Computed properties of Ag6Ga (C2/m)

This crystal was modelled from Ag6Al (C2/m) by replacing Al by Ga.

The geometry is from r2SCAN (500 eV cutoff) under symmetry constraints. Values from the hybrid HSE06, PBEsol and the machine-learned potential MACE-MPA-0 follow a separate relaxation.

Computing times, on virtual CPUs of a shared AMD EPYC server
Method | k-points | One run
r2SCAN | 10×10×6 | 2.1 min on 1 CPU
PBEsol | 10×10×6 | 79 s on 1 CPU
r2SCAN+SOC | 10×10×6 | 77 s on 4 CPUs
HSE06 | 8×8×5 | 52 s on 8 CPUs
HISS | 8×8×5 | 52 s on 8 CPUs
MACE-MPA-0 | n/a | under 1 s on 1 CPU
One run is the wall time to compute the 7-atom cell from scratch, at fixed geometry with those k-points, plus any analysis of its bands, orbitals and charges, which differs between methods.

HSE06 tends to make a metal's bands too wide and its moments too large, so a GGA is often nearer to measurement. The density of states is a broadened average over interpolated bands, and can be 20% or more from the value at the Fermi level itself.

The crystal is monoclinic, C2/m (No. 12), with a = 9.039 Å, b = 4.179 Å, c = 6.394 Å, β = 98.0°. Its sites are Ga 2a (0, 0, 0); Ag 4i (0.144, 0, 0.422), 4i (0.721, 0, 0.142), 4i (0.434, 0, 0.284).

At 0 K, r2SCAN finds no imaginary vibration at the zone centre.

Formation energy (eV/atom): r2SCAN gives 0.006, HSE06 gives −0.014, PBEsol gives −0.024, MACE-MPA-0 gives −0.020
Volume per atom (Å³): r2SCAN gives 17.09, HSE06 gives 17.47, PBEsol gives 16.52, MACE-MPA-0 gives 17.80
Bulk modulus (GPa): PBEsol gives 115, MACE-MPA-0 gives 77
Density of states at E_F (states/eV per atom): r2SCAN gives 0.27, HSE06 gives 0.23, PBEsol gives 0.28
Shear modulus (GPa): PBEsol gives 29, MACE-MPA-0 gives 20
Debye temperature from elasticity (K): PBEsol gives 222, MACE-MPA-0 gives 185
Highest phonon at Γ (cm⁻¹): r2SCAN gives 155, PBEsol gives 167, MACE-MPA-0 gives 139

It has no band gap in r2SCAN. It has none in HSE06 or HISS either.